Relaxed structures: AsI3

Hydrostatic pressure was applied to AsI3. The atoms and the lattice relaxed at each pressure.

AsI3 (R-3), relaxed in rev-vdW-DF2 (VASP):
{"group": "R-3", "cell": {"a": 7.12, "c": 20.11}, "sites": [["As", "6c", 0, 0, 0.1696], ["I", "18f", 0.0029, 0.6598, 0.4163]]}

AsI3 (R-3), at 1 GPa, relaxed in r2SCAN+D3(BJ) (VASP) (doubtful):
{"group": "R-3", "cell": {"a": 7.032, "c": 19.777}, "sites": [["As", "6c", 0, 0, 0.1739], ["I", "18f", 0.0044, 0.3422, 0.4154]]}

AsI3 (R-3), at 1 GPa, relaxed in rev-vdW-DF2 (VASP):
{"group": "R-3", "cell": {"a": 7.015, "c": 19.601}, "sites": [["As", "6c", 0, 0, 0.169], ["I", "18f", 0.0015, 0.6707, 0.7477]]}

AsI3 (R-3), at 1 GPa, relaxed in LDA (CP2K):
{"group": "R-3", "cell": {"a": 6.933, "c": 19.238}, "sites": [["As", "6c", 0, 0, 0.1678], ["I", "18f", 0.0016, 0.3307, 0.7472]]}

AsI3 (R-3), at 2 GPa, relaxed in r2SCAN+D3(BJ) (VASP) (doubtful):
{"group": "R-3", "cell": {"a": 6.944, "c": 19.429}, "sites": [["As", "6c", 0, 0, 0.1711], ["I", "18f", 0.0014, 0.6712, 0.7478]]}

AsI3 (R-3), at 2 GPa, relaxed in rev-vdW-DF2 (VASP):
{"group": "R-3", "cell": {"a": 6.934, "c": 19.282}, "sites": [["As", "6c", 0, 0, 0.1686], ["I", "18f", 0, 0.3356, 0.0799]]}

AsI3 (R-3), at 2 GPa, relaxed in LDA (CP2K):
{"group": "R-3", "cell": {"a": 6.86, "c": 18.96}, "sites": [["As", "6c", 0, 0, 0.1677], ["I", "18f", 0.0001, 0.3357, 0.9205]]}

AsI3 (R-3), at 4 GPa, relaxed in r2SCAN+D3(BJ) (VASP) (doubtful):
{"group": "R-3", "cell": {"a": 6.817, "c": 18.976}, "sites": [["As", "6c", 0, 0, 0.1693], ["I", "18f", 0.0014, 0.6645, 0.0796]]}

AsI3 (R-3), at 4 GPa, relaxed in rev-vdW-DF2 (VASP):
{"group": "R-3", "cell": {"a": 6.81, "c": 18.855}, "sites": [["As", "6c", 0, 0, 0.1682], ["I", "18f", 0.0015, 0.6738, 0.4117]]}

AsI3 (R-3), at 4 GPa, relaxed in LDA (GPAW):
{"group": "R-3", "cell": {"a": 6.704, "c": 18.468}, "sites": [["As", "6c", 0, 0, 0.1676], ["I", "18f", 0.0019, 0.6744, 0.4112]]}
